TaNb3P4 (R-3m)

This crystal was built from TaNb3N4 (R-3m; itself made from NbN by substitution) by replacing N by P.

Method
The geometry is from r2SCAN (our DFT code, 500 eV cutoff) under symmetry constraints. Values from PBEsol (our DFT code) and the machine-learned potential MACE-MPA-0 follow a separate relaxation.

Computing times, on virtual CPUs of a shared Intel Xeon (Granite Rapids) server
Method | k-points | One run
r2SCAN (our DFT code) | 12×12×12 | 2.7 min on 2 CPUs
r2SCAN (VASP) | 12×12×12 | not given
PBEsol (our DFT code) | 12×12×12 | 3.2 min on 1 CPU
r2SCAN+SOC (our DFT code) | 12×12×12 | 6.1 min on 4 CPUs
MACE-MPA-0 | n/a | under 1 s on 1 CPU
One run is the wall time to compute the 8-atom cell from scratch, at fixed geometry with those k-points, plus any analysis of its bands, orbitals and charges, which differs between methods.

A machine-learned potential finds that this structure, once disturbed, distorts and gains at least 202 meV per atom. The density of states is a broadened average over interpolated bands, and can be 20% or more from the value at the Fermi level itself. The formation energy's elemental references include orthorhombic P.

Properties
Property | r2SCAN | PBEsol | MACE-MPA-0
Formation energy (eV/atom) | −0.653 | −0.649 | −0.567
Volume per atom (Å³) | 16.21 | 15.81 | 15.11
Bulk modulus (GPa) | n/a | 187 | 155
Density of states at E_F (states/eV per atom) | 0.72 | 0.71 | n/a
Shear modulus (GPa) | n/a | 87 | 81
Debye temperature from elasticity (K) | n/a | 447 | 427

It has no band gap in r2SCAN, and the states at the Fermi level are mainly Nb d.

Stability
At 0 K, MACE-MPA-0 finds it unstable, with imaginary vibration in a supercell of 32 atoms (down to 118i cm⁻¹).

Structure
{"space_group": "R-3m (No. 166, hexagonal axes)", "abc_angstrom": [3.583, 3.583, 34.994], "angles": [90, 90, 120], "sites": [["P", "6c", 0, 0, 0.1249], ["P", "6c", 0, 0, 0.3744], ["Nb", "3b", 0, 0, 0.5], ["Nb", "6c", 0, 0, 0.2498], ["Ta", "3a", 0, 0, 0]]}